Relaxed structures: SrPt2CuGa

Films of SrPt2CuGa with (100) faces were cut to different thicknesses. Each has the bulk's composition, and bare surfaces. The in-plane lattice was held at the bulk's, and all atoms relaxed.

SrPt2CuGa (I-4m2), relaxed in PBEsol (Quantum ESPRESSO):
{"group": "I-4m2", "cell": {"a": 4.162, "c": 10.923}, "sites": [["Cu", "2c", 0, 0.5, 0.25], ["Ga", "2d", 0, 0.5, 0.75], ["Pt", "4e", 0, 0, 0.3809], ["Sr", "2a", 0, 0, 0]]}

SrPt2CuGa (I-4m2), relaxed in PBEsol+SOC (our DFT code):
{"group": "I-4m2", "cell": {"a": 4.173, "c": 10.873}, "sites": [["Cu", "2c", 0, 0.5, 0.25], ["Ga", "2d", 0, 0.5, 0.75], ["Pt", "4e", 0, 0, 0.3809], ["Sr", "2a", 0, 0, 0]]}

The (100) surface of SrPt2CuGa (I-4m2), 4.2 Å film, relaxed in r2SCAN (our DFT code):
10
Lattice="4.2133 0 0 0 10.9131 0 0 0 15.0842" pbc="T T F"
Pt 2.107 1.254 6.545
Pt 2.107 9.598 6.549
Cu 0 2.565 6.593
Sr 2.107 5.54 6.618
Ga 0 8.325 6.685
Ga 2.107 2.869 8.4
Sr 0 0.084 8.466
Pt 0 4.141 8.536
Pt 0 6.711 8.539
Cu 2.107 8.022 8.492

The (100) surface of SrPt2CuGa (I-4m2), 4.2 Å film, relaxed in PBEsol (Quantum ESPRESSO):
10
Lattice="4.1619 0 0 0 10.9228 0 0 0 15.0842" pbc="T T F"
Pt 2.081 9.633 6.509
Pt 2.081 1.255 6.574
Sr 2.081 5.51 6.644
Ga 0 8.331 6.648
Cu 0 2.578 6.655
Sr 0 0.049 8.44
Ga 2.081 2.869 8.436
Cu 2.081 8.04 8.429
Pt 0 6.717 8.51
Pt 0 4.171 8.575

The (100) surface of SrPt2CuGa (I-4m2), 4.2 Å film, relaxed in PBEsol+SOC (our DFT code):
10
Lattice="4.1725 0 0 0 10.8733 0 0 0 15.0842" pbc="T T F"
Pt 2.086 9.602 6.492
Pt 2.086 1.259 6.606
Sr 2.086 5.459 6.622
Ga 0 8.306 6.611
Cu 0 2.557 6.692
Cu 2.086 7.994 8.392
Sr 0 0.022 8.462
Ga 2.086 2.87 8.474
Pt 0 6.695 8.478
Pt 0 4.165 8.592

The (100) surface of SrPt2CuGa (I-4m2), 6.3 Å film, relaxed in r2SCAN (our DFT code):
15
Lattice="4.2133 0 0 0 10.9131 0 0 0 17.1684" pbc="T T F"
Pt 2.107 9.596 6.381
Ga 0 8.313 6.511
Pt 2.107 1.243 6.578
Sr 2.107 5.513 6.624
Cu 0 2.483 6.753
Ga 2.107 2.706 8.584
Pt 0 4.215 8.584
Pt 0 6.867 8.584
Cu 2.107 8.348 8.584
Sr 0 10.873 8.584
Cu 0 2.483 10.416
Sr 2.107 5.513 10.544
Pt 2.107 1.243 10.59
Ga 0 8.313 10.657
Pt 2.107 9.596 10.788

The (100) surface of SrPt2CuGa (I-4m2), 6.3 Å film, relaxed in PBEsol (Quantum ESPRESSO):
15
Lattice="4.1619 0 0 0 10.9228 0 0 0 17.1684" pbc="T T F"
Pt 2.081 9.617 6.391
Ga 0 8.324 6.536
Pt 2.081 1.229 6.587
Sr 2.081 5.515 6.649
Cu 0 2.486 6.784
Ga 2.081 2.701 8.584
Pt 0 4.239 8.584
Pt 0 6.862 8.584
Cu 2.081 8.356 8.584
Sr 0 10.881 8.584
Cu 0 2.486 10.385
Sr 2.081 5.515 10.519
Pt 2.081 1.229 10.581
Ga 0 8.324 10.632
Pt 2.081 9.617 10.777

The (100) surface of SrPt2CuGa (I-4m2), 6.3 Å film, relaxed in PBEsol+SOC (our DFT code):
15
Lattice="4.1725 0 0 0 10.8733 0 0 0 17.1684" pbc="T T F"
Pt 2.086 9.574 6.389
Ga 0 8.293 6.547
Pt 2.086 1.228 6.581
Sr 2.086 5.486 6.646
Cu 0 2.475 6.774
Ga 2.086 2.689 8.584
Pt 0 4.214 8.584
Pt 0 6.826 8.584
Cu 2.086 8.312 8.584
Sr 0 10.837 8.584
Cu 0 2.475 10.395
Sr 2.086 5.486 10.522
Pt 2.086 1.228 10.587
Ga 0 8.293 10.622
Pt 2.086 9.574 10.779

The (100) surface of SrPt2CuGa (I-4m2), 8.3 Å film, relaxed in r2SCAN (our DFT code):
20
Lattice="4.2133 0 0 0 10.9131 0 0 0 19.2526" pbc="T T F"
Pt 2.107 9.558 6.478
Pt 2.107 1.209 6.566
Cu 0 2.466 6.636
Sr 2.107 5.519 6.568
Ga 0 8.285 6.562
Pt 0 4.21 8.429
Ga 2.107 2.743 8.51
Sr 0 0.004 8.595
Pt 0 6.83 8.608
Cu 2.107 8.285 8.67
Pt 2.107 1.373 10.645
Cu 0 2.828 10.583
Sr 2.107 5.461 10.657
Ga 0 8.2 10.743
Pt 2.107 9.667 10.824
Cu 2.107 7.923 12.616
Sr 0 0.062 12.685
Ga 2.107 2.828 12.69
Pt 0 6.665 12.686
Pt 0 4.101 12.775

The (100) surface of SrPt2CuGa (I-4m2), 8.3 Å film, relaxed in PBEsol (Quantum ESPRESSO):
20
Lattice="4.1619 0 0 0 10.9228 0 0 0 19.2526" pbc="T T F"
Pt 2.081 9.58 6.495
Pt 2.081 1.199 6.583
Sr 2.081 5.524 6.614
Ga 0 8.292 6.6
Cu 0 2.476 6.671
Pt 0 4.224 8.447
Ga 2.081 2.744 8.519
Sr 0 0.004 8.592
Pt 0 6.819 8.623
Cu 2.081 8.289 8.67
Pt 2.081 1.357 10.63
Cu 0 2.828 10.583
Sr 2.081 5.466 10.661
Ga 0 8.206 10.734
Pt 2.081 9.686 10.806
Sr 0 0.063 12.638
Cu 2.081 7.937 12.581
Ga 2.081 2.831 12.653
Pt 0 6.661 12.67
Pt 0 4.118 12.757

The (100) surface of SrPt2CuGa (I-4m2), 8.3 Å film, relaxed in PBEsol+SOC (our DFT code):
20
Lattice="4.1725 0 0 0 10.8733 0 0 0 19.2526" pbc="T T F"
Pt 2.086 9.545 6.486
Pt 2.086 1.205 6.577
Sr 2.086 5.489 6.61
Ga 0 8.271 6.603
Cu 0 2.465 6.669
Ga 2.086 2.728 8.532
Pt 0 4.195 8.456
Sr 0 0.007 8.595
Pt 0 6.781 8.61
Cu 2.086 8.244 8.656
Pt 2.086 1.344 10.642
Cu 0 2.807 10.597
Sr 2.086 5.443 10.657
Ga 0 8.165 10.721
Pt 2.086 9.632 10.797
Sr 0 0.053 12.643
Ga 2.086 2.834 12.649
Cu 2.086 7.902 12.584
Pt 0 6.642 12.675
Pt 0 4.108 12.766
